Relaxed structures: TaC

Films of TaC with (001) faces were cut to different thicknesses. Each has the bulk's composition, and bare surfaces. The in-plane lattice was held at the bulk's, and all atoms relaxed.

The (001) surface of TaC (Fm-3m), 4.4 Å film, relaxed in r2SCAN (VASP):
4
Lattice="3.1591 0 0 0 3.1591 0 0 0 15.2217" pbc="T T F"
C 0 0 6.474
Ta 1.58 1.58 6.601
Ta 0 0 8.62
C 1.58 1.58 8.747

The (001) surface of TaC (Fm-3m), 6.7 Å film, relaxed in r2SCAN (VASP):
6
Lattice="3.1591 0 0 0 3.1591 0 0 0 17.4433" pbc="T T F"
C 0 0 6.4
Ta 1.58 1.58 6.641
Ta 0 0 8.722
C 1.58 1.58 8.722
Ta 1.58 1.58 10.802
C 0 0 11.044

The (001) surface of TaC (Fm-3m), 8.9 Å film, relaxed in r2SCAN (VASP):
8
Lattice="3.1591 0 0 0 3.1591 0 0 0 19.665" pbc="T T F"
C 0 0 6.431
Ta 1.58 1.58 6.62
C 1.58 1.58 8.656
Ta 0 0 8.8
Ta 1.58 1.58 10.865
C 0 0 11.009
Ta 0 0 13.045
C 1.58 1.58 13.235

The (001) surface of TaC (Fm-3m), 11.1 Å film, relaxed in r2SCAN (VASP):
10
Lattice="3.1591 0 0 0 3.1591 0 0 0 21.8867" pbc="T T F"
C 0 0 6.403
Ta 1.58 1.58 6.604
Ta 0 0 8.711
C 1.58 1.58 8.707
C 0 0 10.943
Ta 1.58 1.58 10.943
Ta 0 0 13.175
C 1.58 1.58 13.179
Ta 1.58 1.58 15.283
C 0 0 15.484
